Hf2TaB6 (P6/mmm)

This crystal was derived from Sc2NbB6 (P6/mmm) by replacing Sc by Hf, then replacing Nb by Ta.

Method
We optimised the atoms and lattice with plane-wave r2SCAN in VASP, keeping the symmetry. We then ran RPA@r2SCAN (VASP) on the result. For comparison we relaxed it with PBEsol (GPAW) and the machine-learned potential PET-MAD-S 1.6.

Computing times, on virtual CPUs of a shared Intel Xeon server
Method | k-points | One run
r2SCAN (VASP) | 7×7×10 | not given
r2SCAN (GPAW) | 7×7×10 | 3.6 min on 2 CPUs
PBEsol (GPAW) | 7×7×10 | 1.8 min on 2 CPUs
r2SCAN-L (VASP) | 7×7×10 | not given
SCAN (GPAW) | 7×7×10 | 4.2 min on 2 CPUs
HSEsol (VASP) | 6×6×10 | not given
HSE06 (VASP) | 6×6×10 | not given
RPA@r2SCAN (VASP) | n/a | not given
PET-MAD-S 1.6 | n/a | under 1 s on 1 CPU
One run is the wall time to compute the 9-atom cell from scratch, at fixed geometry with those k-points, plus any analysis of its bands, orbitals and charges, which differs between methods. HSEsol (VASP) takes its exact exchange from every second k-point along each axis. HSE06 (VASP) takes its exact exchange from every second k-point along each axis. The RPA's time for a cell covers about twenty starts of its program, on the primitive cell and several k-meshes, which count as one run.

The RPA's numerical error is about 5 meV per atom in a crystal with a clear gap and 15 in one without, or at times three times that, so it doesn't resolve smaller differences. The density of states is a broadened average over interpolated bands, and can be 20% or more from the value at the Fermi level itself.

Structure
The crystal is hexagonal, P6/mmm (No. 191), with a = 5.399 Å, c = 3.417 Å. Its sites are B 6k (0, 0.3318, 1/2); Hf 2c (1/3, 2/3, 0); Ta 1a (0, 0, 0).

Properties
Formation energy (eV/atom): r2SCAN gives −0.949, PBEsol gives −0.961, RPA@r2SCAN gives −0.909, PET-MAD-S 1.6 gives −0.979
Volume per atom (Å³): r2SCAN gives 9.58, PBEsol gives 9.51, PET-MAD-S 1.6 gives 9.58
Bulk modulus (GPa): r2SCAN gives 280, PBEsol gives 283, PET-MAD-S 1.6 gives 217
Density of states at E_F (states/eV per atom): r2SCAN gives 0.18, PBEsol gives 0.19
Shear modulus (GPa): r2SCAN gives 235, PBEsol gives 236, PET-MAD-S 1.6 gives 211
Debye temperature from elasticity (K): r2SCAN gives 695, PBEsol gives 695, PET-MAD-S 1.6 gives 656

It has no band gap in r2SCAN, and the states at the Fermi level are mainly Hf d and Ta d. It has none in HSEsol or HSE06 either.

Stability
At 0 K, PBEsol finds no imaginary vibration at the zone centre.